Crystal record: Rh4MnNiSe12 (P-1)

This crystal was modelled from Rh2CoSe6 (C2/m) by replacing Co by Ni, then replacing 50% of the Ni by Mn in an ordered pattern.

How was it computed?
VASP relaxed the cell in PBEsol, with PBE PAW potentials (Mn_pv, Ni, Se, Rh_pv), a 500 eV cutoff, Gaussian smearing of 0.1 eV. A copy was also relaxed with the machine-learned potential MACE-MPA-0.

Computing times, on virtual CPUs of a shared Intel Xeon server
Method | k-points | One run
PBEsol (VASP) | 5×5×3 | not given
r2SCAN (GPAW) | 5×5×3 | 37 min on 8 CPUs
HLE17 (VASP) | 5×5×3 | not given
MACE-MPA-0 | n/a | under 1 s on 1 CPU
PBEsol+DMFT (w2dynamics) | 6×6×4 | not given
One run is the wall time to compute the 18-atom cell from scratch, at fixed geometry with those k-points, plus any analysis of its bands, orbitals and charges, which differs between methods. DMFT's k-points and times are for primitive cells, which can have fewer atoms, and one run covers its bands and all the iterations of its loop.

The formation energy's elemental references include antiferromagnetic fcc Mn. The spins were started parallel, and another order may lie lower.

Where are the atoms?
The crystal is triclinic (P-1). Its primitive cell in POSCAR format:
Rh4MnNiSe12
1.0
-0.0288 3.6665 4.8643
0.0302 3.6671 -4.8647
-9.1477 -1.8352 -0.0118
Mn Ni Se Rh
1 1 12 4
Direct
0 0 0
0.5 0.5 0
0.3448 0.5361 0.7618
0.8439 0.0386 0.7644
0.1561 0.9614 0.2356
0.6552 0.4639 0.2382
0.0172 0.7661 0.5678
0.5183 0.2637 0.5648
0.4817 0.7363 0.4352
0.9828 0.2339 0.4322
0.1224 0.4074 0.0817
0.6338 0.9179 0.081
0.3662 0.0821 0.919
0.8776 0.5926 0.9183
0.0707 0.5873 0.3173
0.5719 0.0874 0.3161
0.4281 0.9126 0.6839
0.9293 0.4127 0.6827

What does the calculation predict?
Formation energy (eV/atom): PBEsol gives −0.436, MACE-MPA-0 gives −0.387
Spin moment per atom (μB): PBEsol gives 0.05
Volume per atom (Å³): PBEsol gives 18.13, MACE-MPA-0 gives 19.58
Bulk modulus (GPa): MACE-MPA-0 gives 79

It has no band gap in PBEsol. The hybrid HSE06 in the program VASP has no result, as it failed a test of convergence. Dynamical mean-field theory (PBEsol+DMFT in w2dynamics; U = 6 eV and J = 0.76 eV on Mn d; U = 8.5 eV and J = 0.93 eV on Ni d; U = 4.5 eV and J = 0.67 eV on Rh d; a static U of 3 eV on Se p) describes the paramagnet at 600 K. Such results depend on U and J, and some true Mott insulators stay metals. The paramagnet is a metal whose quasiparticles are damped, so its mass enhancement is rough. It has a mass enhancement of 1.7 and unscreened d moments of up to 1.1 μB.

What is known of its stability?
At 0 K, MACE-MPA-0 finds no imaginary vibration in a supercell of 72 atoms.